Relaxed structures: Bi4SSe5

Sheets with different numbers of (100) layers were taken from layered Bi4SSe5, stacked as in the bulk. Indices refer to the conventional cell of the ordered crystal (C2/m). On the hexagonal axes of the simpler crystal in which S and Se aren't told apart, (100) is of the type {0001}. Each sheet stands free in vacuum, and its atoms and in-plane lattice relaxed.

A sheet of Bi4SSe5 (C2/m), 1 layer, relaxed in PBE+D3(BJ) (VASP):
10
Lattice="7.1008 0 0 0 4.1009 0 0 0 19.9652" pbc="T T F"
Se 4.725 0 6.469
Se 1.198 2.05 6.545
Bi 2.4 0 8.132
Bi 5.892 2.05 8.071
Se 0 0 9.983
S 3.55 2.05 9.983
Bi 4.7 0 11.833
Bi 1.208 2.05 11.894
Se 5.903 2.05 13.42
Se 2.376 0 13.496

A sheet of Bi4SSe5 (C2/m), 2 layers, relaxed in PBE+D3(BJ) (VASP):
20
Lattice="7.1149 0 0 0 4.1091 0 0 0 29.3826" pbc="T T F"
Se 4.732 0 6.445
Se 1.201 2.055 6.521
Bi 5.903 2.055 8.039
Bi 2.404 0 8.105
Se 7.111 0 9.949
S 3.559 2.055 9.951
Bi 4.71 0 11.795
Bi 1.209 2.055 11.846
Se 2.375 0 13.448
Se 5.918 2.055 13.382
Se 3.551 2.055 15.935
Se 0.008 0 16
Bi 4.717 0 17.537
Bi 1.216 2.055 17.587
S 2.367 0 19.431
Se 5.929 2.055 19.434
Bi 0.023 0 21.343
Bi 3.522 2.055 21.278
Se 4.725 0 22.861
Se 1.194 2.055 22.938
